Relaxed structures: BaSrNF

In BaSrNF, every Ba atom was replaced by Mg or Ca. Each began in the structure of BaSrNF, and the atoms and the lattice relaxed within its symmetry.

BaSrNF (R3m), relaxed in HSE06 (VASP):
{"group": "R3m", "cell": {"a": 3.8, "c": 20.054}, "sites": [["Ba", "3a", 0, 0, 0.0005], ["F", "3a", 0, 0, 0.223], ["N", "3a", 0, 0, 0.4066], ["Sr", "3a", 0, 0, 0.8119]]}

BaSrNF (R3m), relaxed in PBEsol (VASP):
{"group": "R3m", "cell": {"a": 3.758, "c": 19.792}, "sites": [["Ba", "3a", 0, 0, 0.0008], ["F", "3a", 0, 0, 0.7767], ["N", "3a", 0, 0, 0.5933], ["Sr", "3a", 0, 0, 0.1871]]}

BaSrNF (R3m), relaxed in r2SCAN (VASP):
{"group": "R3m", "cell": {"a": 3.795, "c": 19.899}, "sites": [["Ba", "3a", 0, 0, 0.999], ["F", "3a", 0, 0, 0.2235], ["N", "3a", 0, 0, 0.407], ["Sr", "3a", 0, 0, 0.8127]]}

BaSrNF (R3m), relaxed in MS0 (VASP):
{"group": "R3m", "cell": {"a": 3.798, "c": 20.016}, "sites": [["Ba", "3a", 0, 0, 0.0005], ["F", "3a", 0, 0, 0.2224], ["N", "3a", 0, 0, 0.4065], ["Sr", "3a", 0, 0, 0.8126]]}

MgSrNF (R3m), unstable to distortion according to a learned potential, relaxed in PBEsol (VASP) (doubtful: two programs disagree under PBEsol):
{"group": "R3m", "cell": {"a": 3.524, "c": 19.67}, "sites": [["F", "3a", 0, 0, 0.7889], ["Mg", "3a", 0, 0, 0.9748], ["N", "3a", 0, 0, 0.606], ["Sr", "3a", 0, 0, 0.1883]]}

MgSrNF (R3m), unstable to distortion according to a learned potential, relaxed in r2SCAN (VASP) (doubtful: two programs disagree under PBEsol):
{"group": "R3m", "cell": {"a": 3.535, "c": 19.928}, "sites": [["F", "3a", 0, 0, 0.2103], ["Mg", "3a", 0, 0, 0.0263], ["N", "3a", 0, 0, 0.3937], ["Sr", "3a", 0, 0, 0.8117]]}

MgSrNF (R3m), unstable to distortion according to a learned potential, relaxed in MS0 (VASP):
{"group": "R3m", "cell": {"a": 3.543, "c": 20.201}, "sites": [["F", "3a", 0, 0, 0.2086], ["Mg", "3a", 0, 0, 0.0277], ["N", "3a", 0, 0, 0.3942], ["Sr", "3a", 0, 0, 0.8116]]}

CaSrNF (R3m), unstable to distortion according to a learned potential, relaxed in HSE06 (VASP):
{"group": "R3m", "cell": {"a": 3.616, "c": 18.995}, "sites": [["Ca", "3a", 0, 0, 0.0031], ["F", "3a", 0, 0, 0.2307], ["N", "3a", 0, 0, 0.3991], ["Sr", "3a", 0, 0, 0.8091]]}

CaSrNF (R3m), unstable to distortion according to a learned potential, relaxed in PBEsol (VASP):
{"group": "R3m", "cell": {"a": 3.577, "c": 18.771}, "sites": [["Ca", "3a", 0, 0, 0.0013], ["F", "3a", 0, 0, 0.2323], ["N", "3a", 0, 0, 0.3989], ["Sr", "3a", 0, 0, 0.8095]]}

CaSrNF (R3m), unstable to distortion according to a learned potential, relaxed in r2SCAN (VASP):
{"group": "R3m", "cell": {"a": 3.606, "c": 18.844}, "sites": [["Ca", "3a", 0, 0, 0.9989], ["F", "3a", 0, 0, 0.7675], ["N", "3a", 0, 0, 0.601], ["Sr", "3a", 0, 0, 0.1905]]}

CaSrNF (R3m), unstable to distortion according to a learned potential, relaxed in MS0 (VASP):
{"group": "R3m", "cell": {"a": 3.62, "c": 18.924}, "sites": [["Ca", "3a", 0, 0, 0.001], ["F", "3a", 0, 0, 0.233], ["N", "3a", 0, 0, 0.3993], ["Sr", "3a", 0, 0, 0.8088]]}
